Zr2InSe4 (P2/m)

The starting structure is a calculated one from the Alexandria database (agm005918804).

We optimised the atoms and lattice with plane-wave r2SCAN in VASP, keeping the symmetry. For comparison we relaxed it with PBEsol (VASP) and the machine-learned potential MACE-MPA-0.

Computing times, on virtual CPUs of a shared Intel Xeon server
Method | k-points | One run
r2SCAN (VASP) | 6×9×4 | 3.1 min on 6 CPUs
PBEsol (VASP) | 6×9×4 | 2.9 min on 2 CPUs
MGGAC (VASP) | 6×9×4 | 4.2 min on 4 CPUs
MACE-MPA-0 | n/a | under 1 s on 1 CPU
One run is the wall time to compute the 7-atom cell from scratch, at fixed geometry with those k-points, plus any analysis of its bands, orbitals and charges, which differs between methods.

The density of states is a broadened average over interpolated bands, and can be 20% or more from the value at the Fermi level itself.

Property | r2SCAN | PBEsol | MACE-MPA-0
Formation energy (eV/atom) | −1.330 | −1.152 | −1.161
Volume per atom (Å³) | 28.60 | 26.99 | 28.64
Bulk modulus (GPa) | n/a | n/a | 28
Density of states at E_F (states/eV per atom) | 0.38 | 0.35 | n/a

It has no band gap in r2SCAN, and the states at the Fermi level are mainly Zr d. The tight-binding model GFN1-xTB has no result, as it relaxes the crystal to another structure.

At 0 K, MACE-MPA-0 finds no imaginary vibration in a supercell of 28 atoms.

The crystal is monoclinic (P2/m). Its primitive cell in POSCAR format:
Zr2InSe4
1.0
6.544 0 -0.0084
0 3.7685 0
-0.2588 0 8.1191
Se Zr In
4 2 1
Direct
0.3258 0 0.3018
0.6742 0 0.6982
0.1751 0.5 0.6996
0.8249 0.5 0.3004
0 0 0.5
0.5 0.5 0.5
0 0 0